Crystal record: Sn2PtS3Te3 (P3m1)

Sn2PtS3Te3 was built from Hf2ZrS3Te3 (P3m1; itself made from HfS2 by substitution) by replacing Hf by Sn, then replacing Zr by Pt.

How was it computed?
Structure relaxed by r2SCAN+rVV10 in our DFT code. Also run on that structure: the hybrid HSE06 (our DFT code) and the hybrid HSE12s (our DFT code). Relaxed separately: rVV10 (our DFT code).

Computing times, on virtual CPUs of a shared AMD EPYC server
Method | k-points | One run
r2SCAN+rVV10 (our DFT code) | 10×10×2 | 91 s on 1 CPU
rVV10 (our DFT code) | 10×10×2 | 60 s on 1 CPU
r2SCAN (our DFT code) | 10×10×2 | 57 s on 1 CPU
r2SCAN-L (VASP) | 10×10×2 | not given
HSE06 (our DFT code) | 10×10×2 | 80 s on 8 CPUs
HSE12s (our DFT code) | 10×10×2 | 79 s on 8 CPUs
One run is the wall time to compute the 9-atom cell from scratch, at fixed geometry with those k-points, plus any analysis of its bands, orbitals and charges, which differs between methods.

The formation energy's elemental references include the S8 molecule. HSE06 tends to make a metal's bands too wide and its moments too large, so a GGA is often nearer to measurement. HSE12s tends to make a metal's bands too wide and its moments too large, so a GGA is often nearer to measurement. HSE12s is a refit of the screened hybrid HSE06, with more exact exchange of half the range. The density of states is a broadened average over interpolated bands, and can be 20% or more from the value at the Fermi level itself.

Where are the atoms?
The crystal is trigonal (P3m1). Its primitive cell in POSCAR format:
Sn2PtS3Te3
1.0
3.8503 0 0
-1.9252 3.3345 0
0 0 18.0495
S Pt Te Sn
3 1 3 2
Direct
0.6667 0.3333 0.2326
0.3333 0.6667 0.0936
0.3333 0.6667 0.388
0 0 0.0296
0.6667 0.3333 0.5624
0.6667 0.3333 0.9526
0.3333 0.6667 0.7674
0 0 0.3094
0 0 0.6643

What is known of its stability?
At 0 K, r2SCAN+rVV10 finds no imaginary vibration at the zone centre.

What does the calculation predict?
Property | Method and value
Formation energy (eV/atom) | r2SCAN+rVV10 gives −0.323, rVV10 gives −0.260
Volume per atom (Å³) | r2SCAN+rVV10 gives 25.75, rVV10 gives 26.09
Bulk modulus (GPa) | rVV10 gives 36
Density of states at E_F (states/eV per atom) | r2SCAN+rVV10 gives 0.21, HSE06 gives 0.14, rVV10 gives 0.42, HSE12s gives 0.14
Shear modulus (GPa) | rVV10 gives 13
Highest phonon at Γ (cm⁻¹) | r2SCAN+rVV10 gives 311, rVV10 gives 275

It has no band gap in r2SCAN+rVV10. It has none in HSE06 or HSE12s either.